Relaxed structures: MnCo2Sn3

In MnCo2Sn3, every Sn atom was replaced by In or Pb. Each began in the structure of MnCo2Sn3, and the atoms and the lattice relaxed within its symmetry.

MnCo2Sn3 (Cmmm), spin-polarized, relaxed in r2SCAN+rVV10:
{"group": "Cmmm", "cell": {"a": 5.486, "b": 8.81, "c": 4.343}, "sites": [["Co", "4e", 0.25, 0.25, 0], ["Mn", "2a", 0, 0, 0], ["Sn", "2b", 0, 0.5, 0], ["Sn", "4j", 0, 0.1801, 0.5]]}

MnCo2Sn3 (Cmmm), spin-polarized, relaxed in HSEsol (doubtful):
{"group": "Cmmm", "cell": {"a": 5.339, "b": 9.292, "c": 4.532}, "sites": [["Co", "4e", 0.25, 0.25, 0], ["Mn", "2a", 0, 0, 0], ["Sn", "2b", 0, 0.5, 0], ["Sn", "4j", 0, 0.1691, 0.5]]}

MnCo2In3 (Cmmm), spin-polarized, relaxed in PBEsol (doubtful: two programs disagree under PBEsol):
{"group": "Cmmm", "cell": {"a": 5.361, "b": 8.821, "c": 4.416}, "sites": [["Co", "4e", 0.25, 0.25, 0], ["In", "2b", 0, 0.5, 0], ["In", "4j", 0, 0.1794, 0.5], ["Mn", "2a", 0, 0, 0]]}

MnCo2In3 (Cmmm), spin-polarized, relaxed in r2SCAN+rVV10:
{"group": "Cmmm", "cell": {"a": 5.328, "b": 9.018, "c": 4.533}, "sites": [["Co", "4e", 0.25, 0.25, 0], ["In", "2b", 0, 0.5, 0], ["In", "4j", 0, 0.174, 0.5], ["Mn", "2a", 0, 0, 0]]}

MnCo2Pb3 (Cmmm), spin-polarized, relaxed in PBEsol:
{"group": "Cmmm", "cell": {"a": 5.6, "b": 8.98, "c": 4.472}, "sites": [["Co", "4e", 0.25, 0.25, 0], ["Mn", "2a", 0, 0, 0], ["Pb", "2b", 0, 0.5, 0], ["Pb", "4j", 0, 0.1769, 0.5]]}

MnCo2Pb3 (Cmmm), spin-polarized, relaxed in r2SCAN+rVV10:
{"group": "Cmmm", "cell": {"a": 5.521, "b": 9.457, "c": 4.704}, "sites": [["Co", "4e", 0.25, 0.25, 0], ["Mn", "2a", 0, 0, 0], ["Pb", "2b", 0, 0.5, 0], ["Pb", "4j", 0, 0.1697, 0.5]]}

MnCo2Pb3 (Cmmm), spin-polarized, relaxed in HSEsol:
{"group": "Cmmm", "cell": {"a": 5.503, "b": 9.572, "c": 4.722}, "sites": [["Co", "4e", 0.25, 0.25, 0], ["Mn", "2a", 0, 0, 0], ["Pb", "2b", 0, 0.5, 0], ["Pb", "4j", 0, 0.1685, 0.5]]}

MnCo2Pb3 (Cmmm), spin-polarized, relaxed in HSE06:
{"group": "Cmmm", "cell": {"a": 5.576, "b": 9.756, "c": 4.811}, "sites": [["Co", "4e", 0.25, 0.25, 0], ["Mn", "2a", 0, 0, 0], ["Pb", "2b", 0, 0.5, 0], ["Pb", "4j", 0, 0.1676, 0.5]]}

MnCo2Pb3 (Cmmm), held on the lattice of MnCo2Sn3, spin-polarized, relaxed in r2SCAN:
{"group": "Cmmm", "cell": {"a": 5.513, "b": 8.849, "c": 4.362}, "sites": [["Co", "4e", 0.25, 0.25, 0], ["Mn", "2a", 0, 0, 0], ["Pb", "2b", 0, 0.5, 0], ["Pb", "4j", 0, 0.1777, 0.5]]}

MnCo2Pb3 (Cmmm), held on the lattice of MnCo2Sn3, spin-polarized, relaxed in PBEsol:
{"group": "Cmmm", "cell": {"a": 5.359, "b": 8.834, "c": 4.316}, "sites": [["Co", "4e", 0.25, 0.25, 0], ["Mn", "2a", 0, 0, 0], ["Pb", "2b", 0, 0.5, 0], ["Pb", "4j", 0, 0.1738, 0.5]]}

MnCo2Pb3 (Cmmm), held on the lattice of MnCo2Sn3, spin-polarized, relaxed in r2SCAN+rVV10:
{"group": "Cmmm", "cell": {"a": 5.486, "b": 8.81, "c": 4.342}, "sites": [["Co", "4e", 0.25, 0.25, 0], ["Mn", "2a", 0, 0, 0], ["Pb", "2b", 0, 0.5, 0], ["Pb", "4j", 0, 0.1778, 0.5]]}

MnCo2Pb3 (Cmmm), held on the lattice of MnCo2Sn3, spin-polarized, relaxed in HSE06 (doubtful: it relaxed to a cell whose proportions differ from the given one's by over 8%):
{"group": "Cmmm", "cell": {"a": 5.393, "b": 9.463, "c": 4.604}, "sites": [["Co", "4e", 0.25, 0.25, 0], ["Mn", "2a", 0, 0, 0], ["Pb", "2b", 0, 0.5, 0], ["Pb", "4j", 0, 0.1677, 0.5]]}
